C16H22Br6F2Sb2Sn (P-1)

This crystal was modelled from C16H22Br6F2N2Sn (P-1) by replacing N by Sb.

How was it computed?
The geometry is from rVV10 (our DFT code, 420 eV cutoff) under symmetry constraints. Values from the hybrid HSE06+D3(BJ) (our DFT code) follow a separate relaxation.

Computing times, on virtual CPUs of a shared AMD EPYC server
Method | k-points | One run
rVV10 (our DFT code) | 4×3×2 | 58 s on 2 CPUs
r2SCAN+D3(BJ) (our DFT code) | 4×3×2 | 52 s on 2 CPUs
DD-PBE0 (our DFT code) | 2×2×1 | 66 s on 2 CPUs
HSE06+D3(BJ) (our DFT code) | 3×2×2 | 2.2 min on 2 CPUs
HSE06+D3(BJ) (VASP) | 3×2×2 | not given
One run is the wall time to compute the 49-atom cell from scratch, at fixed geometry with those k-points, plus any analysis of its bands, orbitals and charges, which differs between methods. One run of DD-PBE0 (our DFT code) leaves out the run for its permittivity. Semilocal runs correct the energies, forces and stresses of HSE06+D3(BJ) (our DFT code) and HSE06+D3(BJ) (VASP) for a coarse k-mesh, and a single run's time leaves them out.

An atom moved by 1.3 Å as the cell relaxed, so its bonds may not be those that it was built with. Spin-orbit coupling is left out of the properties listed below, though the crystal holds Sb. The formation energy's elemental references include the Br2 molecule and diamond-cubic C. HSE06+D3(BJ) (our DFT code): In tests on layered crystals, this functional made a layer's own lattice about 1% too small, and put the layers about 3% too close. The HSE06+D3(BJ) k-mesh is coarse, which can put its gap about 0.05 eV off.

What does the calculation predict?
Property | Method and value
Band gap (eV) | rVV10 gives 1.52, HSE06+D3(BJ) gives 2.97
Formation energy (eV/atom) | rVV10 gives −0.266, HSE06+D3(BJ) gives −0.238
Volume per atom (Å³) | rVV10 gives 13.98, HSE06+D3(BJ) gives 13.90
Bulk modulus (GPa) | rVV10 gives 11, HSE06+D3(BJ) gives 9

In rVV10 the gap is direct; the valence edge is mainly C p and Br p; the conduction edge is mainly Br p and Sn s. VdW-DF2 in the program VASP disagrees on the volume per atom, giving 15.01 Å³. Local-orbital rev-vdW-DF2 in the program CP2K has no result, as its relaxation didn't settle in 14 steps.

What is known of its stability?
At 0 K, rVV10 finds no imaginary vibration at the zone centre.

Where are the atoms?
The crystal is triclinic (P-1). Its primitive cell in POSCAR format:
C16H22Br6F2Sb2Sn
1.0
7.7459 -0.2799 -0.046
-3.6498 8.5428 0.2807
-0.863 -0.4723 10.505
H C Sb F Br Sn
22 16 2 2 6 1
Direct
0.8315 0.2659 0.3404
0.1685 0.7341 0.6596
0.5065 0.179 0.4733
0.4935 0.821 0.5267
0.4462 0.3428 0.9772
0.5538 0.6572 0.0228
0.3348 0.141 0.1384
0.6652 0.859 0.8616
0.4506 0.0115 0.1709
0.5494 0.9885 0.8291
0.9754 0.446 0.8091
0.0246 0.554 0.1909
0.6725 0.5345 0.2184
0.3275 0.4655 0.7816
0.7949 0.5741 0.3745
0.2051 0.4259 0.6255
0.5423 0.52 0.3551
0.4577 0.48 0.6449
0.6815 0.4903 0.8204
0.3185 0.5097 0.1796
0.8037 0.1075 0.1106
0.1963 0.8925 0.8894
0.608 0.2162 0.0555
0.392 0.7838 0.9445
0.5756 0.3244 0.9727
0.4244 0.6756 0.0273
0.4727 0.1345 0.1542
0.5273 0.8655 0.8458
0.8712 0.3819 0.8764
0.1288 0.6181 0.1236
0.66 0.5027 0.3189
0.34 0.4973 0.6811
0.9002 0.2736 0.9588
0.0998 0.7264 0.0412
0.7063 0.4059 0.884
0.2937 0.5941 0.116
0.7734 0.1902 0.0477
0.2266 0.8098 0.9523
0.6068 0.2571 0.3356
0.3932 0.7429 0.6644
0.062 0.2495 0.9528
0.938 0.7505 0.0472
0.1514 0.8499 0.3683
0.8486 0.1501 0.6317
0.3151 0.111 0.665
0.6849 0.889 0.335
0.1595 0.2592 0.3522
0.8405 0.7408 0.6478
0 0 0.5